Relaxed structures: Ge2Sc2Se2Te3

Films of Ge2Sc2Se2Te3 with (010) faces were cut to different thicknesses. Each has the bulk's composition, and bare surfaces. Indices refer to the conventional cell of the ordered crystal (Cm). The in-plane lattice was held at the bulk's, and all atoms relaxed.

Ge2Sc2Se2Te3 (Cm), relaxed in PBEsol (VASP):
{"group": "Cm", "cell": {"a": 12.75, "b": 5.684, "c": 8.994, "beta": 134.39}, "sites": [["Ge", "2a", 0.2805, 0, 0.1837], ["Ge", "2a", 0.4963, 0, 0.0185], ["Sc", "2a", 0.1043, 0, 0.3946], ["Sc", "2a", 0.3962, 0.5, 0.6042], ["Se", "2a", 0.0094, 0, 0.0084], ["Se", "2a", 0.1061, 0.5, 0.3952], ["Te", "2a", 0.1945, 0, 0.7855], ["Te", "2a", 0.3073, 0.5, 0.2069], ["Te", "2a", 0.4055, 0, 0.603]]}

The (010) surface of Ge2Sc2Se2Te3 (Cm), 5.7 Å film, relaxed in PBEsol (VASP):
18
Lattice="9.1109 0.0021 0 -0.0749 8.9937 0 0 0 15.8378" pbc="T T F"
Te 6.199 8.201 6.102
Te 8.136 2.743 6.223
Te 2.821 0.848 6.351
Se 1.039 6.417 6.507
Ge 8.981 8.788 6.588
Se 4.557 4.504 6.71
Sc 5.469 1.887 6.805
Ge 7.083 5.344 6.76
Sc 3.623 7.148 6.852
Sc 8.216 2.652 8.986
Sc 0.876 6.383 9.032
Se 0.039 0.006 9.128
Ge 2.565 0.846 9.077
Ge 4.463 4.29 9.249
Se 5.632 1.921 9.331
Te 7.339 5.346 9.487
Te 3.543 7.239 9.615
Te 1.681 3.703 9.736

The (010) surface of Ge2Sc2Se2Te3 (Cm), 8.5 Å film, relaxed in PBEsol (VASP):
27
Lattice="9.1109 0.0021 0 -0.0749 8.9937 0 0 0 18.6756" pbc="T T F"
Te 6.219 8.189 6.047
Te 2.738 0.854 6.315
Te 8.079 2.643 6.436
Se 4.593 4.497 6.552
Ge 6.996 5.236 6.579
Sc 3.588 7.166 6.587
Sc 5.416 1.857 6.739
Se 1.048 6.391 6.677
Ge -0.002 8.721 6.681
Se 0.064 0.068 9.338
Ge 2.58 0.953 9.338
Se 5.505 1.891 9.338
Sc 8.171 2.742 9.338
Te 1.737 3.679 9.338
Ge 4.459 4.41 9.338
Te 7.309 5.533 9.338
Sc 0.974 6.439 9.338
Te 3.793 7.318 9.338
Sc 5.416 1.857 11.936
Se 1.048 6.391 11.999
Ge -0.002 8.721 11.994
Se 4.593 4.497 12.124
Ge 6.996 5.236 12.097
Sc 3.588 7.166 12.089
Te 8.079 2.643 12.239
Te 2.738 0.854 12.361
Te 6.219 8.189 12.628

The (010) surface of Ge2Sc2Se2Te3 (Cm), 11.4 Å film, relaxed in PBEsol (VASP):
36
Lattice="9.1109 0.0021 0 -0.0749 8.9937 0 0 0 21.5134" pbc="T T F"
Te 6.193 8.171 6.114
Te 2.813 0.801 6.222
Te 8.087 2.653 6.283
Se 4.605 4.471 6.604
Ge 7.119 5.297 6.623
Se 1 6.396 6.623
Ge 8.991 8.752 6.616
Sc 3.575 7.081 6.71
Sc 5.449 1.836 6.852
Ge 2.523 0.906 9.001
Sc 8.204 2.711 9.113
Se 0.047 0.05 9.169
Ge 4.476 4.38 9.187
Sc 0.9 6.415 9.232
Te 7.308 5.448 9.333
Se 5.549 1.933 9.425
Te 1.76 3.688 9.399
Te 3.659 7.275 9.448
Te 8.251 2.779 12.066
Se 0.956 6.429 12.088
Te 6.278 8.186 12.115
Te 2.79 0.95 12.18
Sc 5.493 1.92 12.281
Se 4.565 4.548 12.344
Ge 8.994 8.878 12.327
Sc 3.611 7.206 12.401
Ge 7.041 5.404 12.512
Sc 0.857 6.332 14.661
Sc 8.167 2.586 14.803
Ge 2.601 0.799 14.891
Se 5.593 1.9 14.891
Ge 4.473 4.254 14.898
Se 0.012 8.967 14.909
Te 3.495 7.149 15.23
Te 7.331 5.299 15.291
Te 1.675 3.673 15.399
